Relaxed structures: TiMo

Films of TiMo with (010) faces were cut to different thicknesses. Each has the bulk's composition, and bare surfaces. Indices refer to the conventional cell of the ordered crystal (Cmmm). On the cubic axes of the simpler crystal in which Ti and Mo aren't told apart, (010) is of the type {110}. The in-plane lattice was held at the bulk's, and all atoms relaxed.

The (010) surface of TiMo (Cmmm), 4.7 Å film, relaxed in PBE (Quantum ESPRESSO):
4
Lattice="4.3028 0 0 0 3.1771 0 0 0 15.337" pbc="T T F"
Mo 2.151 0 6.638
Ti 0 1.589 6.55
Mo 2.151 1.589 8.699
Ti 0 0 8.787

The (010) surface of TiMo (Cmmm), 9.3 Å film, relaxed in PBE (Quantum ESPRESSO):
8
Lattice="4.3028 0 0 0 3.1771 0 0 0 20.011" pbc="T T F"
Ti 0 1.589 6.518
Mo 2.151 0 6.691
Ti 0 0 8.805
Mo 2.151 1.589 8.884
Mo 2.151 0 11.127
Ti 0 1.589 11.206
Mo 2.151 1.589 13.32
Ti 0 0 13.493
